Li4FeTe3O12 (P2)

The starting structure is Materials Project mp-755720.

VASP relaxed the atoms and the lattice in PBE+U, with PBE PAW potentials (Li_sv, O, Fe_pv, Te), a 520 eV cutoff, Gaussian smearing of 0.05 eV, U = 5.3 eV on Fe d and 5×3×4 k-points along the computed cell's own vectors. r2SCAN was run once at that geometry, with no U, from the same starting spins. The spins are collinear and spin–orbit coupling is left out, so no moment has an orbital part. An atom's moment is the part within a sphere round it, so the atoms' moments needn't add up to the cell's. In a test, such moments on V to Ni lay typically 0.2 to 0.4 μB from measured ordered moments.

Computing times, on virtual CPUs of a shared server
Method | k-points | Work | Runs | Total CPU time
PBE+U (VASP) | 5×3×4 | 1 cell of 20 atoms, relaxed | 4 | 55 min
r2SCAN (VASP) | 5×3×4 | 1 cell of 20 atoms, fixed geometry | 1 | 36 min
A total includes any relaxation, mostly from another method's geometry, and further runs for band edges, spin states, other properties or references, whose cells and meshes can differ.

A machine-learned potential finds that the relaxed structure, once disturbed, distorts and gains about 12 meV per atom or more. In a metal, r2SCAN tends to overstate moments. The PBE+U formation energy is against the pure elements, each relaxed by the same method but with no U on Fe. It includes the fitted corrections of Wang et al. (2021) that the Materials Project uses: −0.687 eV for each O and −2.256 eV for each Fe. In a test on known compounds, such values lay typically 0.05 eV per atom from measured enthalpies, and over 0.18 in one case of ten. It doesn't show whether the crystal is stable against other compounds.

The crystal is monoclinic (P2). Its 20-atom cell in JSON:
{"lattice_angstrom": [[5.025, 0.0, 0.002], [0.0, 8.6429, 0.0], [-0.0919, 0.0, 5.2182]], "species": ["Li", "Li", "Li", "Li", "O", "O", "O", "O", "O", "O", "O", "O", "O", "O", "O", "O", "Fe", "Te", "Te", "Te"], "fractional": [[0.0, 0.2896, 0.0], [0.5, 0.1427, 0.0], [0.0, 0.6997, 0.5], [0.5, 0.8216, 0.5], [0.2651, 0.7445, 0.1565], [0.2922, 0.4247, 0.1628], [0.1995, 0.079, 0.1892], [0.709, 0.5722, 0.3221], [0.7967, 0.9128, 0.328], [0.7645, 0.2368, 0.335], [0.2355, 0.2368, 0.665], [0.2033, 0.9128, 0.672], [0.291, 0.5722, 0.6779], [0.8005, 0.079, 0.8108], [0.7078, 0.4247, 0.8372], [0.7349, 0.7445, 0.8435], [0.0, 0.8967, 0.0], [0.5, 0.3935, 0.5], [0.5, 0.5997, 0.0], [0.0, 0.0751, 0.5]]}

Spin moments in μB, in the same order of atoms:
PBE+U: 0.00 0.00 0.00 0.00 0.06 −0.06 0.06 −0.04 0.09 −0.08 −0.08 0.09 −0.04 0.06 −0.06 0.06 4.30 −0.11 0.01 0.00
r2SCAN: 0.00 0.00 0.00 0.00 0.08 −0.10 0.08 −0.05 0.11 −0.12 −0.12 0.11 −0.05 0.08 −0.10 0.08 4.13 −0.17 0.01 −0.01

Property | Method and value
Net spin moment of the 20-atom cell | PBE+U gives 4.34 μB, r2SCAN gives 4.04 μB
Formation energy | PBE+U gives −1.815 eV/atom
Volume | PBE+U gives 11.33 Å³ per atom

In PBE+U the state given has parallel spins, and no gap or one of under 0.1 eV. Its spins started with sizes of 5 μB on Fe. The crystal was relaxed from a start with parallel spins. No other order was tried, so the true one is left open. The relaxation kept the symmetry of the atoms and their starting spins. Any distortions of under 0.02 Å were then averaged out.